Relaxed structures: GdPt2In

The outermost plane of Gd on both faces of a (10-10) film of GdPt2In was replaced by Y, La or Dy. The film has 16 atoms in its cell. They relaxed, at the in-plane lattice that an earlier step gave it.

A (10-10) film of GdPt2In, about 8 Å thick, spin-polarized, relaxed in PBEsol:
16
Lattice="4.5451 0 0 0 8.9424 0 0 0 19.5608" pbc="T T F"
Pt 0 5.393 6.692
Pt 0 8.021 6.692
Gd 0 2.236 6.784
In 2.273 4.517 7.687
In 2.273 8.896 7.687
Pt 0 0.768 9.153
Pt 0 3.703 9.153
Gd 0 6.707 9.194
Gd 2.273 2.236 10.367
Pt 2.273 5.239 10.407
Pt 2.273 8.174 10.407
In 0 0.046 11.873
In 0 4.425 11.873
Gd 2.273 6.707 12.777
Pt 2.273 0.922 12.869
Pt 2.273 3.55 12.869

A (10-10) film of GdPt2In, about 8 Å thick, with Y for the outermost Gd, spin-polarized, relaxed in PBEsol:
16
Lattice="4.5451 0 0 0 8.9424 0 0 0 19.1778" pbc="T T F"
Pt 0 5.387 6.491
Pt 0 8.027 6.491
Y 0 2.236 6.645
In 2.273 4.5 7.482
In 2.273 8.913 7.482
Pt 0 0.762 8.978
Pt 0 3.709 8.978
Gd 0 6.707 8.987
Gd 2.273 2.236 10.19
Pt 2.273 5.234 10.2
Pt 2.273 8.18 10.2
In 0 0.029 11.696
In 0 4.442 11.696
Y 2.273 6.707 12.533
Pt 2.273 0.915 12.687
Pt 2.273 3.556 12.687

A (10-10) film of GdPt2In, about 8 Å thick, with La for the outermost Gd, spin-polarized, relaxed in PBEsol:
16
Lattice="4.5451 0 0 0 8.9424 0 0 0 19.1778" pbc="T T F"
La 0 2.236 6.446
Pt 0 5.4 6.502
Pt 0 8.014 6.502
In 2.273 4.56 7.525
In 2.273 8.853 7.525
Pt 0 0.781 8.94
Pt 0 3.69 8.94
Gd 0 6.707 9.026
Gd 2.273 2.236 10.152
Pt 2.273 5.252 10.237
Pt 2.273 8.161 10.237
In 0 0.089 11.653
In 0 4.382 11.653
Pt 2.273 0.929 12.676
Pt 2.273 3.543 12.676
La 2.273 6.707 12.732

A (10-10) film of GdPt2In, about 8 Å thick, with Dy for the outermost Gd, spin-polarized, relaxed in PBEsol:
16
Lattice="4.5451 0 0 0 8.9424 0 0 0 19.1778" pbc="T T F"
Pt 0 5.4 6.502
Pt 0 8.014 6.502
Dy 0 2.236 6.557
In 2.273 4.524 7.503
In 2.273 8.889 7.503
Pt 0 0.764 8.961
Pt 0 3.707 8.961
Gd 0 6.707 9.008
Gd 2.273 2.236 10.169
Pt 2.273 5.235 10.217
Pt 2.273 8.178 10.217
In 0 0.053 11.674
In 0 4.418 11.674
Dy 2.273 6.707 12.621
Pt 2.273 0.928 12.675
Pt 2.273 3.543 12.675
